Relaxed structures: AuCuSn2

A uniaxial stress strained AuCuSn2 along [0001]. Positive strain is tensile. The atoms and the rest of the lattice relaxed, so that the only stress is the imposed one.

AuCuSn2 (P-3m1), -3% uniaxial strain along [0001], relaxed in PBEsol (GPAW):
{"group": "P-3m1", "cell": {"a": 4.263, "c": 5.092}, "sites": [["Au", "1b", 0, 0, 0.5], ["Cu", "1a", 0, 0, 0], ["Sn", "2d", "1/3", "2/3", 0.2291]]}

AuCuSn2 (P-3m1), -1.5% uniaxial strain along [0001], relaxed in PBEsol (GPAW):
{"group": "P-3m1", "cell": {"a": 4.245, "c": 5.171}, "sites": [["Au", "1b", 0, 0, 0.5], ["Cu", "1a", 0, 0, 0], ["Sn", "2d", "1/3", "2/3", 0.2285]]}

AuCuSn2 (P-3m1), +1.5% uniaxial strain along [0001], relaxed in PBEsol (GPAW):
{"group": "P-3m1", "cell": {"a": 4.208, "c": 5.329}, "sites": [["Au", "1b", 0, 0, 0.5], ["Cu", "1a", 0, 0, 0], ["Sn", "2d", "1/3", "2/3", 0.2275]]}

AuCuSn2 (P-3m1), +3% uniaxial strain along [0001], relaxed in PBEsol (GPAW):
{"group": "P-3m1", "cell": {"a": 4.19, "c": 5.407}, "sites": [["Au", "1b", 0, 0, 0.5], ["Cu", "1a", 0, 0, 0], ["Sn", "2d", "1/3", "2/3", 0.227]]}

AuCuSn2 (P-3m1), +3% uniaxial strain along [0001], other dimensions held, relaxed in PBEsol (GPAW):
{"group": "P-3m1", "cell": {"a": 4.226, "c": 5.407}, "sites": [["Au", "1b", 0, 0, 0.5], ["Cu", "1a", 0, 0, 0], ["Sn", "2d", "1/3", "2/3", 0.2278]]}
